Relaxed structures: AuBiAsCl

Sheets with different numbers of (0001) layers were taken from layered AuBiAsCl, stacked as in the bulk. Indices refer to the conventional cell of the ordered crystal (R3m). Each sheet stands free in vacuum, and its atoms and in-plane lattice relaxed.

AuBiAsCl (R3m), relaxed in PBE+D3(BJ) (VASP):
{"group": "R3m", "cell": {"a": 3.851, "c": 23.358}, "sites": [["As", "3a", 0, 0, 0.1662], ["Au", "3a", 0, 0, 0.4452], ["Bi", "3a", 0, 0, 0.0293], ["Cl", "3a", 0, 0, 0.6093]]}

A sheet of AuBiAsCl (R3m), 1 layer, relaxed in PBE+D3(BJ) (VASP):
4
Lattice="3.894 0 0 -1.947 3.3723 0 0 0 18.129" pbc="T T F"
Cl 1.947 1.124 6.546
Bi 0 0 8.451
Au 0 2.248 10.412
As 0 0 11.613

A sheet of AuBiAsCl (R3m), 2 layers, relaxed in PBE+D3(BJ) (VASP):
8
Lattice="3.8607 0 0 -1.9303 3.3435 0 0 0 25.8883" pbc="T T F"
Cl 1.93 1.114 6.496
Bi 0 0 8.416
Au 0 2.229 10.388
As 0 0 11.653
Cl 0 2.229 14.24
Bi 1.93 1.114 16.266
Au 0 0 18.19
As 1.93 1.114 19.431

A sheet of AuBiAsCl (R3m), 3 layers, relaxed in PBE+D3(BJ) (VASP):
12
Lattice="3.8496 0 0 -1.9248 3.3338 0 0 0 33.6476" pbc="T T F"
Cl 1.925 1.111 6.466
Bi 0 0 8.39
Au 0 2.223 10.369
As 0 0 11.649
Cl 0 2.223 14.194
Bi 1.925 1.111 16.231
Au 0 0 18.158
As 1.925 1.111 19.436
Cl 0 0 22.019
Bi 0 2.223 24.052
Au 1.925 1.111 25.981
As 0 2.223 27.231

A sheet of AuBiAsCl (R3m), 4 layers, relaxed in PBE+D3(BJ) (VASP):
16
Lattice="3.8451 0 0 -1.9225 3.3299 0 0 0 41.4069" pbc="T T F"
Cl 1.923 1.11 6.435
Bi 0 0 8.361
Au 0 2.22 10.342
As 0 0 11.627
Cl 0 2.22 14.176
Bi 1.923 1.11 16.212
Au 0 0 18.142
As 1.923 1.11 19.427
Cl 0 0 21.975
Bi 0 2.22 24.012
Au 1.923 1.11 25.942
As 0 2.22 27.224
Cl 1.923 1.11 29.805
Bi 0 0 31.838
Au 0 2.22 33.77
As 0 0 35.023
